Relaxed structures: InAlO3

In InAlO3, every In atom was replaced by Ga, La or Bi. Each began in the structure of InAlO3, and the atoms and the lattice relaxed within its symmetry.

GaAlO3 (R-3c), unstable to distortion according to a learned potential, relaxed in PBE (Quantum ESPRESSO):
{"group": "R-3c", "cell": {"a": 4.999, "c": 13.232}, "sites": [["Al", "6b", 0, 0, 0], ["Ga", "6a", 0, 0, 0.25], ["O", "18e", 0, 0.3687, 0.75]]}

BiAlO3 (R-3c), unstable to distortion according to a learned potential, relaxed in PBE (Quantum ESPRESSO):
{"group": "R-3c", "cell": {"a": 5.419, "c": 13.084}, "sites": [["Al", "6b", 0, 0, 0], ["Bi", "6a", 0, 0, 0.25], ["O", "18e", 0, 0.4406, 0.25]]}

GaAlO3 (R-3c), held on the lattice of InAlO3, relaxed in PBE (Quantum ESPRESSO):
{"group": "R-3c", "cell": {"a": 5.226, "c": 13.031}, "sites": [["Al", "6b", 0, 0, 0], ["Ga", "6a", 0, 0, 0.25], ["O", "18e", 0, 0.3619, 0.75]]}
